Orthorhombic La6Ag3Au from first principles

This crystal was modelled from La3Cu2 (I4/mmm) by replacing Cu by Au, then replacing 75% of the Au by Ag in an ordered pattern.

We optimised the atoms and lattice with plane-wave r2SCAN, keeping the symmetry. For comparison we relaxed it with PBEsol, the machine-learned potential MACE-MPA-0 and r2SCAN+D3(BJ)-ATM.

Computing times, on virtual CPUs of a shared AMD EPYC server
Method | k-points | One run
r2SCAN | 6×6×6 | 4.7 min on 1 CPU
PBEsol | 6×6×6 | 2.4 min on 1 CPU
r2SCAN+D3(BJ)-ATM | 6×6×6 | 3 min on 1 CPU
MACE-MPA-0 | n/a | under 1 s on 1 CPU
One run is the wall time to compute the 10-atom cell from scratch, at fixed geometry with those k-points, plus any analysis of its bands, orbitals and charges, which differs between methods.

The density of states is a broadened average over interpolated bands, and can be 20% or more from the value at the Fermi level itself.

The crystal is orthorhombic, Amm2 (No. 38), with a = 5.402 Å, b = 5.408 Å, c = 20.093 Å. Its sites are Ag 2a (0, 0, 0.4043), 2b (1/2, 0, 0.0961), 2a (0, 0, 0.5937); Au 2b (1/2, 0, 0.9070); La 2a (0, 0, 0.9990), 2b (1/2, 0, 0.4967), 2a (0, 0, 0.1885), 2b (1/2, 0, 0.6845), 2b (1/2, 0, 0.3144), 2a (0, 0, 0.8158).

Property | r2SCAN | PBEsol | MACE-MPA-0 | r2SCAN+D3(BJ)-ATM
Formation energy (eV/atom) | −0.322 | −0.280 | −0.316 | −0.312
Volume per atom (Å³) | 29.35 | 27.32 | 29.46 | 28.64
Bulk modulus (GPa) | 37 | 45 | 39 | n/a
Density of states within 0.4 eV of E_F (states/eV per atom) | 1.08 | 1.10 | n/a | 1.04
Shear modulus (GPa) | 18 | 20 | 17 | n/a
Debye temperature from elasticity (K) | 166 | 172 | 160 | n/a

It has no band gap in r2SCAN, and the states at the Fermi level are mainly La d.

At 0 K, PBEsol finds no imaginary vibration at the zone centre, though MACE-MPA-0 finds a vibration that is very soft or unstable.